Relaxed structures: B4AlSb3As2

A uniaxial stress strained B4AlSb3As2 along [001]. Positive strain is tensile. Indices refer to the conventional cell of the ordered crystal (Imm2). The atoms and the rest of the lattice relaxed, so that the only stress is the imposed one.

B4AlSb3As2 (Imm2), +0.75% uniaxial strain along [001], relaxed in r2SCAN:
{"group": "Imm2", "cell": {"a": 3.658, "b": 18.951, "c": 5.24}, "sites": [["Al", "2a", 0, 0, 0.9774], ["As", "4d", 0, 0.2959, 0.7459], ["B", "4d", 0, 0.2118, 0.0149], ["B", "4d", 0, 0.3851, 0.9825], ["Sb", "2b", 0, 0.5, 0.8133], ["Sb", "4d", 0, 0.1191, 0.7363]]}

B4AlSb3As2 (Imm2), +0.75% uniaxial strain along [001], relaxed in PBEsol:
{"group": "Imm2", "cell": {"a": 3.573, "b": 19.148, "c": 5.175}, "sites": [["Al", "2a", 0, 0, 0.9657], ["As", "4d", 0, 0.2951, 0.745], ["B", "4d", 0, 0.2126, 0.0155], ["B", "4d", 0, 0.3836, 0.9784], ["Sb", "2b", 0, 0.5, 0.8287], ["Sb", "4d", 0, 0.1208, 0.7389]]}

B4AlSb3As2 (Imm2), +0.75% uniaxial strain along [001], relaxed in HSE06:
{"group": "Imm2", "cell": {"a": 3.658, "b": 18.808, "c": 5.226}, "sites": [["Al", "2a", 0, 0, 0.9791], ["As", "4d", 0, 0.2962, 0.7457], ["B", "4d", 0, 0.2118, 0.0153], ["B", "4d", 0, 0.3857, 0.9835], ["Sb", "2b", 0, 0.5, 0.8118], ["Sb", "4d", 0, 0.1192, 0.735]]}

B4AlSb3As2 (Imm2), +1.5% uniaxial strain along [001], relaxed in r2SCAN:
{"group": "Imm2", "cell": {"a": 3.656, "b": 18.905, "c": 5.279}, "sites": [["Al", "2a", 0, 0, 0.9784], ["As", "4d", 0, 0.296, 0.7462], ["B", "4d", 0, 0.2117, 0.0148], ["B", "4d", 0, 0.3853, 0.9828], ["Sb", "2b", 0, 0.5, 0.8125], ["Sb", "4d", 0, 0.1189, 0.7358]]}

B4AlSb3As2 (Imm2), +1.5% uniaxial strain along [001], relaxed in PBEsol:
{"group": "Imm2", "cell": {"a": 3.57, "b": 19.097, "c": 5.214}, "sites": [["Al", "2a", 0, 0, 0.0332], ["As", "4d", 0, 0.2952, 0.2549], ["B", "4d", 0, 0.2126, 0.9845], ["B", "4d", 0, 0.3837, 0.0213], ["Sb", "2b", 0, 0.5, 0.1722], ["Sb", "4d", 0, 0.1207, 0.2615]]}

B4AlSb3As2 (Imm2), +1.5% uniaxial strain along [001], relaxed in HSE06:
{"group": "Imm2", "cell": {"a": 3.656, "b": 18.761, "c": 5.265}, "sites": [["Al", "2a", 0, 0, 0.9803], ["As", "4d", 0, 0.2962, 0.7459], ["B", "4d", 0, 0.2117, 0.0152], ["B", "4d", 0, 0.3858, 0.9839], ["Sb", "2b", 0, 0.5, 0.8109], ["Sb", "4d", 0, 0.119, 0.7345]]}

B4AlSb3As2 (Imm2), +2.25% uniaxial strain along [001], relaxed in r2SCAN:
{"group": "Imm2", "cell": {"a": 3.654, "b": 18.859, "c": 5.318}, "sites": [["Al", "2a", 0, 0, 0.0206], ["As", "4d", 0, 0.2961, 0.2536], ["B", "4d", 0, 0.2115, 0.9853], ["B", "4d", 0, 0.3854, 0.0169], ["Sb", "2b", 0, 0.5, 0.1883], ["Sb", "4d", 0, 0.1188, 0.2646]]}

B4AlSb3As2 (Imm2), +2.25% uniaxial strain along [001], relaxed in PBEsol:
{"group": "Imm2", "cell": {"a": 3.567, "b": 19.042, "c": 5.252}, "sites": [["Al", "2a", 0, 0, 0.9678], ["As", "4d", 0, 0.2953, 0.7452], ["B", "4d", 0, 0.2125, 0.0154], ["B", "4d", 0, 0.3838, 0.9791], ["Sb", "2b", 0, 0.5, 0.827], ["Sb", "4d", 0, 0.1206, 0.7379]]}

B4AlSb3As2 (Imm2), +2.25% uniaxial strain along [001], relaxed in HSE06:
{"group": "Imm2", "cell": {"a": 3.653, "b": 18.72, "c": 5.304}, "sites": [["Al", "2a", 0, 0, 0.9812], ["As", "4d", 0, 0.2963, 0.7461], ["B", "4d", 0, 0.2115, 0.015], ["B", "4d", 0, 0.3859, 0.9841], ["Sb", "2b", 0, 0.5, 0.8102], ["Sb", "4d", 0, 0.1189, 0.7341]]}

B4AlSb3As2 (Imm2), +2.25% uniaxial strain along [001], other dimensions held, relaxed in r2SCAN:
{"group": "Imm2", "cell": {"a": 3.661, "b": 18.999, "c": 5.318}, "sites": [["Al", "2a", 0, 0, 0.9787], ["As", "4d", 0, 0.2959, 0.7465], ["B", "4d", 0, 0.2115, 0.0143], ["B", "4d", 0, 0.3852, 0.9829], ["Sb", "2b", 0, 0.5, 0.8122], ["Sb", "4d", 0, 0.1188, 0.7358]]}

B4AlSb3As2 (Imm2), +2.25% uniaxial strain along [001], other dimensions held, relaxed in PBEsol:
{"group": "Imm2", "cell": {"a": 3.576, "b": 19.201, "c": 5.252}, "sites": [["Al", "2a", 0, 0, 0.9671], ["As", "4d", 0, 0.2952, 0.7454], ["B", "4d", 0, 0.2124, 0.015], ["B", "4d", 0, 0.3836, 0.979], ["Sb", "2b", 0, 0.5, 0.8274], ["Sb", "4d", 0, 0.1206, 0.7383]]}

B4AlSb3As2 (Imm2), +2.25% uniaxial strain along [001], other dimensions held, relaxed in HSE06:
{"group": "Imm2", "cell": {"a": 3.656, "b": 18.867, "c": 5.304}, "sites": [["Al", "2a", 0, 0, 0.9804], ["As", "4d", 0, 0.2962, 0.7462], ["B", "4d", 0, 0.2115, 0.0146], ["B", "4d", 0, 0.3857, 0.9838], ["Sb", "2b", 0, 0.5, 0.811], ["Sb", "4d", 0, 0.1189, 0.7347]]}
